Relaxed structures: HfCo

Films of HfCo with (110) faces were cut to different thicknesses. Each has the bulk's composition, and bare surfaces. The in-plane lattice was held at the bulk's, and all atoms relaxed.

The (110) surface of HfCo (Pm-3m), 4.5 Å film, spin-polarized, relaxed in PBE (VASP):
4
Lattice="3.161 0 0 0 4.4704 0 0 0 15.2342" pbc="T T F"
Hf 0 2.235 6.499
Co 1.581 0 6.805
Co 1.581 2.235 8.429
Hf 0 0 8.735

The (110) surface of HfCo (Pm-3m), 6.7 Å film, spin-polarized, relaxed in PBE (VASP):
6
Lattice="3.161 0 0 0 4.4704 0 0 0 17.4683" pbc="T T F"
Hf 0 2.235 6.502
Co 1.581 0 6.741
Hf 0 0 8.734
Co 1.581 2.235 8.734
Co 1.581 0 10.728
Hf 0 2.235 10.966

The (110) surface of HfCo (Pm-3m), 8.9 Å film, spin-polarized, relaxed in PBE (VASP):
8
Lattice="3.161 0 0 0 4.4704 0 0 0 19.7025" pbc="T T F"
Hf 0 2.235 6.496
Co 1.581 0 6.773
Hf 0 0 8.737
Co 1.581 2.235 8.655
Co 1.581 0 11.048
Hf 0 2.235 10.966
Co 1.581 2.235 12.929
Hf 0 0 13.206
